Relaxed structures: Ta2WMo8

Films of Ta2WMo8 with (001) faces were cut to different thicknesses. Each has the bulk's composition, and bare surfaces. Indices refer to the conventional cell of the ordered crystal (C2/m). The in-plane lattice was held at the bulk's, and all atoms relaxed.

The (001) surface of Ta2WMo8 (C2/m), 6.8 Å film, relaxed in r2SCAN:
11
Lattice="3.1689 0 0 -1.5844 8.1125 0 0 0 19.156" pbc="T T F"
Mo 1.584 5.659 6.701
Ta 1.584 2.471 7.251
Mo 0 7.366 7.67
Mo 0 4.348 8.356
Mo 0 1.194 8.901
W 1.584 6.22 9.578
Mo 1.584 3.133 10.255
Mo 0 8.092 10.8
Mo 0 5.073 11.486
Ta 0 1.856 11.905
Mo 1.584 6.78 12.455

The (001) surface of Ta2WMo8 (C2/m), 6.8 Å film, relaxed in PBEsol:
11
Lattice="3.1495 0 0 -1.5748 8.0569 0 0 0 19.156" pbc="T T F"
Mo 1.575 5.618 6.729
Ta 1.575 2.457 7.243
Mo 0 7.334 7.681
Mo 0 4.312 8.37
Mo 0 1.185 8.907
W 1.575 6.177 9.578
Mo 1.575 3.112 10.25
Mo 0 8.042 10.786
Mo 0 5.02 11.475
Ta 0 1.84 11.913
Mo 1.575 6.736 12.427

The (001) surface of Ta2WMo8 (C2/m), 20.5 Å film, relaxed in r2SCAN:
33
Lattice="3.1689 0 0 -1.5844 8.1125 0 0 0 32.7931" pbc="T T F"
Mo 1.584 5.719 6.653
Ta 1.584 2.475 7.189
Mo 0 7.384 7.641
Mo 0 4.367 8.307
Mo 0 1.22 8.886
W 1.584 6.235 9.561
Mo 1.584 3.148 10.148
Mo 0 8.097 10.752
Mo 0 4.994 11.417
Ta 0 1.881 11.997
Mo 1.584 6.814 12.64
Mo 1.584 3.739 13.302
Ta 1.584 0.559 13.923
Mo 0 5.569 14.517
Mo 0 2.477 15.172
Mo 1.584 7.415 15.797
W 1.584 4.327 16.397
Mo 1.584 1.239 16.996
Mo 0 6.177 17.621
Mo 0 3.085 18.276
Ta 1.584 8.095 18.87
Mo 1.584 4.915 19.491
Mo 1.584 1.84 20.153
Ta 0 6.773 20.796
Mo 0 3.66 21.376
Mo 0 0.557 22.041
Mo 1.584 5.506 22.645
W 1.584 2.419 23.232
Mo 0 7.434 23.907
Mo 0 4.287 24.486
Mo 0 1.27 25.152
Ta 1.584 6.179 25.604
Mo 1.584 2.935 26.14

The (001) surface of Ta2WMo8 (C2/m), 20.5 Å film, relaxed in PBEsol:
33
Lattice="3.1495 0 0 -1.5748 8.0569 0 0 0 32.7931" pbc="T T F"
Mo 1.575 5.676 6.723
Ta 1.575 2.462 7.228
Mo 0 7.349 7.702
Mo 0 4.334 8.36
Mo 0 1.21 8.933
W 1.575 6.191 9.604
Mo 1.575 3.121 10.189
Mo 0 8.046 10.787
Mo 0 4.958 11.45
Ta 0 1.867 12.029
Mo 1.575 6.766 12.664
Mo 1.575 3.712 13.319
Ta 1.575 0.556 13.938
Mo 0 5.529 14.527
Mo 0 2.458 15.18
Mo 1.575 7.366 15.797
W 1.575 4.297 16.397
Mo 1.575 1.229 16.996
Mo 0 6.137 17.614
Mo 0 3.065 18.266
Ta 1.575 8.038 18.855
Mo 1.575 4.883 19.475
Mo 1.575 1.829 20.129
Ta 0 6.728 20.764
Mo 0 3.637 21.343
Mo 0 0.549 22.006
Mo 1.575 5.473 22.604
W 1.575 2.404 23.189
Mo 0 7.385 23.86
Mo 0 4.261 24.433
Mo 0 1.246 25.091
Ta 1.575 6.133 25.565
Mo 1.575 2.919 26.07
